LiO4Cl (I-42m)

This crystal was derived from KO4Cl (I-42m) by replacing K by Li.

How was it computed?
The geometry is from r2SCAN (VASP, 520 eV cutoff) under symmetry constraints. Values from the hybrid HSE06 (VASP) and PBEsol (Quantum ESPRESSO) follow a separate relaxation.

Computing times, on virtual CPUs of a shared Intel Xeon server
Method | k-points | One run
r2SCAN (VASP) | 7×7×7 | not given
PBEsol (Quantum ESPRESSO) | 7×7×7 | 2.6 min on 1 CPU
OFR2 (VASP) | 7×7×7 | not given
MS2 (VASP) | 7×7×7 | not given
HSE06 (VASP) | 4×4×4 | not given
DD-PBE0 (VASP) | 4×4×4 | not given
RPA@r2SCAN (VASP) | n/a | not given
One run is the wall time to compute the 6-atom cell from scratch, at fixed geometry with those k-points, plus any analysis of its bands, orbitals and charges, which differs between methods. One run of DD-PBE0 (VASP) leaves out the run for its permittivity. Semilocal runs correct the energies, forces and stresses of HSE06 (VASP) for a coarse k-mesh, and a single run's time leaves them out. The RPA's time for a cell covers about twenty starts of its program, on the primitive cell and several k-meshes, which count as one run.

The cell's proportions changed by 45% as it relaxed. The HSE06 k-mesh is coarse, which can put its gap about 0.05 eV off.

What does the calculation predict?
Property | Method and value
Band gap (eV) | r2SCAN gives 6.89, HSE06 gives 8.23, PBEsol gives 5.95
Formation energy (eV/atom) | r2SCAN gives −0.632, HSE06 gives −0.594, PBEsol gives −0.668
Volume per atom (Å³) | r2SCAN gives 11.50, HSE06 gives 12.60, PBEsol gives 12.21
Harmonic-mean electron mass (m_e) | r2SCAN gives 0.696
Highest TO phonon at Γ (cm⁻¹) | PBEsol gives 1082

In r2SCAN the gap is indirect; the valence edge is mainly O p; the conduction edge is mainly O p, O s and Cl s. LDA in the program VASP disagrees on the formation energy, giving −0.911 eV/atom. The hybrid DD-PBE0 in the program VASP disagrees on the band gap, giving 10.89 eV. The machine-learned potential MACE-MPA-0 has no result, as it relaxes the crystal to another structure.

What is known of its stability?
At 0 K, PBEsol finds a vibration that is very soft or unstable, though LDA in the program VASP finds no imaginary vibration at the zone centre. The RPA's numerical error is about 5 meV per atom in a crystal with a clear gap and 15 in one without, or at times three times that, so it doesn't resolve smaller differences. In RPA@r2SCAN (VASP), at the r2SCAN geometry, this crystal's formation energy from the elements is −0.524 eV/atom.

Where are the atoms?
The crystal is tetragonal (I-42m). Its primitive cell in extended XYZ format, in Å:
6
Lattice="-2.15 2.15 3.7302 2.15 -2.15 3.7302 2.15 2.15 -3.7302" pbc="T T T"
O 0.833 0.833 2.893
O 0.833 -0.833 4.567
O 1.317 1.317 -0.837
O -0.833 0.833 4.567
Cl 0 0 3.73
Li 0 0 0

Li has 4 O at 2.04 Å; Cl has 4 O at 1.44 Å.